Relaxed structures: W2C

One point defect at a time was put into W2C: C vacancy; N interstitial. The perfect cell has 24 atoms. Its lattice was held, and the atoms relaxed.

W2C (Pbcn), relaxed in PBE (VASP):
{"group": "Pbcn", "cell": {"a": 4.75, "b": 6.102, "c": 5.231}, "sites": [["C", "4c", 0, 0.3783, 0.75], ["W", "8d", 0.2442, 0.1231, 0.5807]]}

A neutral C vacancy in W2C (Pbcn), 24-atom cell, relaxed in PBE (VASP):
23
Lattice="-4.7502 0 -5.2307 4.7502 0 -5.2307 4.7502 -6.102 0" pbc="T T T"
W 3.591 -5.357 -8.281
W 3.554 -2.284 -8.268
W 1.21 -3.797 -7.417
W 1.169 -0.702 -7.387
C 2.375 -5.349 -6.538
C -0.012 -2.309 -6.545
C 4.762 -2.309 -6.532
W -1.244 -3.848 -5.675
W 3.54 -3.797 -5.659
W -1.162 -0.751 -5.656
W 3.581 -0.702 -5.69
W 5.915 -5.357 -4.869
W 1.159 -5.357 -4.796
W 1.196 -2.284 -4.808
W 5.963 -2.303 -4.8
C 0 -3.804 -3.923
C 4.75 -3.821 -3.923
C -2.37 -0.738 -3.903
C 2.37 -0.738 -3.943
W 3.585 -5.357 -2.977
W 3.538 -2.303 -3.046
W 1.244 -3.848 -2.171
W 1.162 -0.751 -2.19

A neutral N interstitial in W2C (Pbcn), 24-atom cell, relaxed in PBE (VASP):
25
Lattice="-4.7502 0 -5.2307 4.7502 0 -5.2307 4.7502 -6.102 0" pbc="T T T"
N 2.375 -3.821 -9.154
W 3.702 -5.371 -8.266
W 3.579 -2.328 -8.265
W 1.165 -3.802 -7.414
W 1.147 -0.743 -7.412
C 2.406 -5.339 -6.573
C 7.095 -5.339 -6.504
C 0 -2.3 -6.538
C 4.75 -2.273 -6.538
W -1.165 -3.802 -5.663
W 3.481 -3.773 -5.695
W -1.147 -0.743 -5.665
W 3.561 -0.747 -5.685
W 1.184 -5.405 -4.838
W 5.798 -5.371 -4.811
W 1.257 -2.276 -4.83
W 5.922 -2.328 -4.812
C 0.15 -3.808 -3.921
C 4.6 -3.808 -3.925
C -2.375 -0.793 -3.923
C 2.375 -0.697 -3.923
W 3.566 -5.405 -3.008
W 3.493 -2.276 -3.016
W 1.269 -3.773 -2.151
W 1.189 -0.747 -2.161
